Computed properties of Ag2InAlO4 (Imm2)

This crystal was derived from Cu2InAlO4 (Imm2; itself made from CuInO2 by substitution) by replacing Cu by Ag.

PBE: plane-wave DFT (VASP), gave the structure
MACE-MPA-0: machine-learned potential, relaxed for itself
LAK: meta-GGA DFT (VASP), at the PBE geometry

Computing times, on virtual CPUs of a shared server
Method | k-points | One run
PBE (VASP) | 8×8×8 | 3.3 min on 8 CPUs
LAK (VASP) | 8×8×8 | 15 min on 16 CPUs
MACE-MPA-0 | n/a | under 1 s on 1 CPU
One run is the wall time to compute the 16-atom cell from scratch, at fixed geometry with those k-points, plus any analysis of its bands, orbitals and charges, which differs between methods.

In PBE, the valence edge lies off the points of symmetry and was only roughly located, which at times puts the hole mass 10% or more off.

Property | Method and value
Band gap (eV) | PBE gives 0.83, LAK gives 1.42
Formation energy (eV/atom) | PBE gives −1.466, MACE-MPA-0 gives −1.593
Volume per atom (Å³) | PBE gives 13.29, MACE-MPA-0 gives 13.34
Bulk modulus (GPa) | MACE-MPA-0 gives 130
Harmonic-mean electron mass (m_e) | PBE gives 0.349, LAK gives 0.384
Harmonic-mean hole mass (m_e) | PBE gives 1.36, LAK gives 1.59

In PBE the gap is indirect; the valence edge is mainly Ag d and O p.

At 0 K, MACE-MPA-0 finds no imaginary vibration in a supercell of 64 atoms.

{"space_group": "Imm2 (No. 44)", "abc_angstrom": [3.109, 24.985, 5.473], "angles": [90, 90, 90], "sites": [["O", "4d", 0, 0.335, 0.3595], ["O", "4d", 0, 0.0842, 0.7016], ["O", "4d", 0, 0.1666, 0.297], ["O", "4d", 0, 0.4153, 0.6422], ["Al", "4d", 0, 0.1251, 0.0003], ["Ag", "2a", 0, 0, 0.6867], ["Ag", "4d", 0, 0.2511, 0.3273], ["Ag", "2b", 0.5, 0, 0.1592], ["In", "4d", 0, 0.3748, 0.9992]]}